Relaxed structures: Pd2CuAl

Films of Pd2CuAl with (100) faces were cut to different thicknesses. Each has the bulk's composition, and bare surfaces. Indices refer to the conventional cell of the ordered crystal (I4/mmm). On the tetragonal axes of the simpler crystal in which Al and Cu aren't told apart, (100) is of the type {110}. The in-plane lattice was held at the bulk's, and all atoms relaxed.

Pd2CuAl (I4/mmm), relaxed in r2SCAN+D3(BJ)-ATM:
{"group": "I4/mmm", "cell": {"a": 4.018, "c": 6.674}, "sites": [["Al", "2b", 0, 0, 0.5], ["Cu", "2a", 0, 0, 0], ["Pd", "4d", 0, 0.5, 0.25]]}

The (100) surface of Pd2CuAl (I4/mmm), 6.0 Å film, relaxed in r2SCAN:
12
Lattice="6.6943 0 0 0 4.0275 0 0 0 16.9966" pbc="T T F"
Pd 1.593 0 6.518
Pd 5.102 0 6.518
Cu 3.347 2.014 6.453
Al 0 2.014 6.576
Cu 0 0 8.498
Al 3.347 0 8.498
Pd 1.764 2.014 8.498
Pd 4.931 2.014 8.498
Al 0 2.014 10.42
Pd 1.593 0 10.478
Pd 5.102 0 10.478
Cu 3.347 2.014 10.544

The (100) surface of Pd2CuAl (I4/mmm), 6.0 Å film, relaxed in PBEsol:
12
Lattice="6.7106 0 0 0 3.9968 0 0 0 16.9966" pbc="T T F"
Pd 1.608 0 6.537
Pd 5.103 0 6.537
Cu 3.355 1.998 6.468
Al 0 1.998 6.584
Cu 0 0 8.498
Al 3.355 0 8.498
Pd 1.76 1.998 8.498
Pd 4.951 1.998 8.498
Al 0 1.998 10.412
Pd 1.608 0 10.459
Pd 5.103 0 10.459
Cu 3.355 1.998 10.528

The (100) surface of Pd2CuAl (I4/mmm), 6.0 Å film, relaxed in r2SCAN+D3(BJ)-ATM:
12
Lattice="6.6736 0 0 0 4.0177 0 0 0 16.9966" pbc="T T F"
Pd 1.592 0 6.519
Pd 5.082 0 6.519
Cu 3.337 2.009 6.455
Al 0 2.009 6.576
Cu 0 0 8.498
Al 3.337 0 8.498
Pd 1.756 2.009 8.498
Pd 4.918 2.009 8.498
Al 0 2.009 10.421
Pd 1.592 0 10.477
Pd 5.082 0 10.477
Cu 3.337 2.009 10.542

The (100) surface of Pd2CuAl (I4/mmm), 8.0 Å film, relaxed in r2SCAN:
16
Lattice="6.6943 0 0 0 4.0275 0 0 0 18.9949" pbc="T T F"
Pd 1.607 0 6.488
Pd 5.088 0 6.488
Cu 3.347 2.014 6.486
Al 0 2.014 6.561
Al 3.347 0 8.431
Cu 0 0 8.479
Pd 1.698 2.014 8.509
Pd 4.996 2.014 8.509
Pd 1.649 0 10.486
Pd 5.045 0 10.486
Cu 3.347 2.014 10.516
Al 0 2.014 10.564
Al 3.347 0 12.434
Cu 0 0 12.509
Pd 1.74 2.014 12.507
Pd 4.954 2.014 12.507

The (100) surface of Pd2CuAl (I4/mmm), 8.0 Å film, relaxed in PBEsol:
16
Lattice="6.7106 0 0 0 3.9968 0 0 0 18.9949" pbc="T T F"
Pd 1.618 0 6.518
Pd 5.092 0 6.518
Cu 3.355 1.998 6.509
Al 0 1.998 6.571
Al 3.355 0 8.441
Cu 0 0 8.49
Pd 1.695 1.998 8.517
Pd 5.016 1.998 8.517
Pd 1.66 0 10.478
Pd 5.05 0 10.478
Cu 3.355 1.998 10.504
Al 0 1.998 10.554
Al 3.355 0 12.424
Cu 0 0 12.486
Pd 1.737 1.998 12.477
Pd 4.974 1.998 12.477

The (100) surface of Pd2CuAl (I4/mmm), 8.0 Å film, relaxed in r2SCAN+D3(BJ)-ATM:
16
Lattice="6.6736 0 0 0 4.0177 0 0 0 18.9949" pbc="T T F"
Pd 1.605 0 6.492
Pd 5.069 0 6.492
Cu 3.337 2.009 6.49
Al 0 2.009 6.562
Al 3.337 0 8.436
Cu 0 0 8.481
Pd 1.692 2.009 8.511
Pd 4.982 2.009 8.511
Pd 1.645 0 10.484
Pd 5.028 0 10.484
Cu 3.337 2.009 10.514
Al 0 2.009 10.559
Al 3.337 0 12.433
Cu 0 0 12.505
Pd 1.732 2.009 12.503
Pd 4.942 2.009 12.503

The (100) surface of Pd2CuAl (I4/mmm), 10.0 Å film, relaxed in r2SCAN:
20
Lattice="6.6943 0 0 0 4.0275 0 0 0 20.9932" pbc="T T F"
Pd 1.577 0 6.494
Pd 5.118 0 6.494
Al 0 2.014 6.535
Cu 3.347 2.014 6.465
Al 3.347 0 8.394
Cu 0 0 8.522
Pd 1.71 2.014 8.487
Pd 4.985 2.014 8.487
Pd 1.699 0 10.497
Pd 4.995 0 10.497
Al 0 2.014 10.497
Cu 3.347 2.014 10.497
Cu 0 0 12.472
Pd 1.71 2.014 12.507
Pd 4.985 2.014 12.507
Al 3.347 0 12.6
Pd 1.577 0 14.499
Pd 5.118 0 14.499
Al 0 2.014 14.458
Cu 3.347 2.014 14.528

The (100) surface of Pd2CuAl (I4/mmm), 10.0 Å film, relaxed in PBEsol:
20
Lattice="6.7106 0 0 0 3.9968 0 0 0 20.9932" pbc="T T F"
Pd 1.592 0 6.53
Pd 5.118 0 6.53
Cu 3.355 1.998 6.497
Al 0 1.998 6.563
Al 3.355 0 8.416
Cu 0 0 8.536
Pd 1.708 1.998 8.505
Pd 5.003 1.998 8.505
Pd 1.705 0 10.497
Pd 5.006 0 10.497
Al 0 1.998 10.497
Cu 3.355 1.998 10.497
Cu 0 0 12.457
Pd 1.708 1.998 12.488
Pd 5.003 1.998 12.488
Al 3.355 0 12.577
Al 0 1.998 14.43
Pd 1.592 0 14.463
Pd 5.118 0 14.463
Cu 3.355 1.998 14.496

The (100) surface of Pd2CuAl (I4/mmm), 10.0 Å film, relaxed in r2SCAN+D3(BJ)-ATM:
20
Lattice="6.6736 0 0 0 4.0177 0 0 0 20.9932" pbc="T T F"
Pd 1.576 0 6.499
Pd 5.098 0 6.499
Al 0 2.009 6.539
Cu 3.337 2.009 6.472
Al 3.337 0 8.403
Cu 0 0 8.525
Pd 1.702 2.009 8.492
Pd 4.971 2.009 8.492
Pd 1.694 0 10.497
Pd 4.98 0 10.497
Al 0 2.009 10.497
Cu 3.337 2.009 10.497
Cu 0 0 12.469
Pd 1.702 2.009 12.501
Pd 4.971 2.009 12.501
Al 3.337 0 12.59
Pd 1.576 0 14.494
Pd 5.098 0 14.494
Al 0 2.009 14.454
Cu 3.337 2.009 14.521

The (100) surface of Pd2CuAl (I4/mmm), 12.0 Å film, relaxed in r2SCAN:
24
Lattice="6.6943 0 0 0 4.0275 0 0 0 22.9915" pbc="T T F"
Pd 1.581 0 6.483
Pd 5.113 0 6.483
Al 0 2.014 6.54
Cu 3.347 2.014 6.456
Al 3.347 0 8.384
Cu 0 0 8.503
Pd 1.722 2.014 8.485
Pd 4.973 2.014 8.485
Pd 1.698 0 10.476
Pd 4.996 0 10.476
Al 0 2.014 10.468
Cu 3.347 2.014 10.535
Cu 0 0 12.456
Al 3.347 0 12.523
Pd 1.649 2.014 12.516
Pd 5.046 2.014 12.516
Pd 1.626 0 14.506
Pd 5.069 0 14.506
Cu 3.347 2.014 14.489
Al 0 2.014 14.607
Cu 0 0 16.535
Al 3.347 0 16.451
Pd 1.766 2.014 16.509
Pd 4.928 2.014 16.509

The (100) surface of Pd2CuAl (I4/mmm), 12.0 Å film, relaxed in PBEsol:
24
Lattice="6.7106 0 0 0 3.9968 0 0 0 22.9915" pbc="T T F"
Pd 1.597 0 6.528
Pd 5.114 0 6.528
Cu 3.355 1.998 6.495
Al 0 1.998 6.576
Al 3.355 0 8.417
Cu 0 0 8.527
Pd 1.72 1.998 8.511
Pd 4.99 1.998 8.511
Pd 1.704 0 10.484
Pd 5.007 0 10.484
Al 0 1.998 10.479
Cu 3.355 1.998 10.542
Cu 0 0 12.45
Al 3.355 0 12.512
Pd 1.652 1.998 12.507
Pd 5.059 1.998 12.507
Pd 1.635 0 14.481
Pd 5.076 0 14.481
Cu 3.355 1.998 14.465
Al 0 1.998 14.574
Al 3.355 0 16.416
Cu 0 0 16.497
Pd 1.758 1.998 16.464
Pd 4.952 1.998 16.464

The (100) surface of Pd2CuAl (I4/mmm), 12.0 Å film, relaxed in r2SCAN+D3(BJ)-ATM:
24
Lattice="6.6736 0 0 0 4.0177 0 0 0 22.9915" pbc="T T F"
Pd 1.581 0 6.491
Pd 5.093 0 6.491
Al 0 2.009 6.547
Cu 3.337 2.009 6.466
Al 3.337 0 8.396
Cu 0 0 8.508
Pd 1.715 2.009 8.493
Pd 4.959 2.009 8.493
Pd 1.693 0 10.479
Pd 4.981 0 10.479
Al 0 2.009 10.472
Cu 3.337 2.009 10.536
Cu 0 0 12.455
Al 3.337 0 12.52
Pd 1.644 2.009 12.513
Pd 5.03 2.009 12.513
Pd 1.622 0 14.499
Pd 5.051 0 14.499
Cu 3.337 2.009 14.483
Al 0 2.009 14.596
Al 3.337 0 16.444
Cu 0 0 16.526
Pd 1.756 2.009 16.501
Pd 4.917 2.009 16.501
